Relaxed structures: Ga5AlP6

In Ga5AlP6, every P atom was replaced by N or Sb. Each began in the structure of Ga5AlP6, and the atoms and the lattice relaxed within its symmetry.

Ga5AlP6 (P3m1), relaxed in r2SCAN (our DFT code):
{"group": "P3m1", "cell": {"a": 3.858, "c": 18.9}, "sites": [["Al", "1b", "1/3", "2/3", 0.1666], ["Ga", "1a", 0, 0, 0.5002], ["Ga", "1a", 0, 0, 0.9996], ["Ga", "1b", "1/3", "2/3", 0.6666], ["Ga", "1c", "2/3", "1/3", 0.3339], ["Ga", "1c", "2/3", "1/3", 0.8331], ["P", "1a", 0, 0, 0.1249], ["P", "1a", 0, 0, 0.6251], ["P", "1b", "1/3", "2/3", 0.2919], ["P", "1b", "1/3", "2/3", 0.7915], ["P", "1c", "2/3", "1/3", 0.4587], ["P", "1c", "2/3", "1/3", 0.958]]}

Ga5AlP6 (P3m1), relaxed in LDA (VASP):
{"group": "P3m1", "cell": {"a": 3.821, "c": 18.719}, "sites": [["Al", "1b", "1/3", "2/3", 0.1666], ["Ga", "1a", 0, 0, 0.5003], ["Ga", "1a", 0, 0, 0.9992], ["Ga", "1b", "1/3", "2/3", 0.6666], ["Ga", "1c", "2/3", "1/3", 0.3342], ["Ga", "1c", "2/3", "1/3", 0.8329], ["P", "1a", 0, 0, 0.1244], ["P", "1a", 0, 0, 0.6252], ["P", "1b", "1/3", "2/3", 0.2924], ["P", "1b", "1/3", "2/3", 0.7915], ["P", "1c", "2/3", "1/3", 0.4589], ["P", "1c", "2/3", "1/3", 0.9577]]}

Ga5AlP6 (P3m1), relaxed in r2SCAN+rVV10 (our DFT code):
{"group": "P3m1", "cell": {"a": 3.848, "c": 18.851}, "sites": [["Al", "1b", "1/3", "2/3", 0.1666], ["Ga", "1a", 0, 0, 0.5002], ["Ga", "1a", 0, 0, 0.9995], ["Ga", "1b", "1/3", "2/3", 0.6666], ["Ga", "1c", "2/3", "1/3", 0.3339], ["Ga", "1c", "2/3", "1/3", 0.833], ["P", "1a", 0, 0, 0.1248], ["P", "1a", 0, 0, 0.6251], ["P", "1b", "1/3", "2/3", 0.292], ["P", "1b", "1/3", "2/3", 0.7915], ["P", "1c", "2/3", "1/3", 0.4588], ["P", "1c", "2/3", "1/3", 0.9579]]}

Ga5AlN6 (P3m1), relaxed in LDA (VASP):
{"group": "P3m1", "cell": {"a": 3.141, "c": 15.386}, "sites": [["Al", "1b", "1/3", "2/3", 0.1666], ["Ga", "1a", 0, 0, 0.0022], ["Ga", "1a", 0, 0, 0.4989], ["Ga", "1b", "1/3", "2/3", 0.6666], ["Ga", "1c", "2/3", "1/3", 0.3314], ["Ga", "1c", "2/3", "1/3", 0.8342], ["N", "1a", 0, 0, 0.1284], ["N", "1a", 0, 0, 0.6244], ["N", "1b", "1/3", "2/3", 0.2886], ["N", "1b", "1/3", "2/3", 0.7921], ["N", "1c", "2/3", "1/3", 0.4568], ["N", "1c", "2/3", "1/3", 0.9597]]}

Ga5AlSb6 (P3m1), relaxed in LDA (VASP):
{"group": "P3m1", "cell": {"a": 4.295, "c": 21.001}, "sites": [["Al", "1b", "1/3", "2/3", 0.1666], ["Ga", "1a", 0, 0, 0.5005], ["Ga", "1a", 0, 0, 0.9988], ["Ga", "1b", "1/3", "2/3", 0.6666], ["Ga", "1c", "2/3", "1/3", 0.3345], ["Ga", "1c", "2/3", "1/3", 0.8327], ["Sb", "1a", 0, 0, 0.1239], ["Sb", "1a", 0, 0, 0.6253], ["Sb", "1b", "1/3", "2/3", 0.2929], ["Sb", "1b", "1/3", "2/3", 0.7914], ["Sb", "1c", "2/3", "1/3", 0.4592], ["Sb", "1c", "2/3", "1/3", 0.9575]]}

Ga5AlSb6 (P3m1), relaxed in r2SCAN+rVV10 (our DFT code):
{"group": "P3m1", "cell": {"a": 4.325, "c": 21.154}, "sites": [["Al", "1b", "1/3", "2/3", 0.1665], ["Ga", "1a", 0, 0, 0.5003], ["Ga", "1a", 0, 0, 0.9992], ["Ga", "1b", "1/3", "2/3", 0.6666], ["Ga", "1c", "2/3", "1/3", 0.3342], ["Ga", "1c", "2/3", "1/3", 0.8329], ["Sb", "1a", 0, 0, 0.1243], ["Sb", "1a", 0, 0, 0.6252], ["Sb", "1b", "1/3", "2/3", 0.2925], ["Sb", "1b", "1/3", "2/3", 0.7915], ["Sb", "1c", "2/3", "1/3", 0.459], ["Sb", "1c", "2/3", "1/3", 0.9578]]}
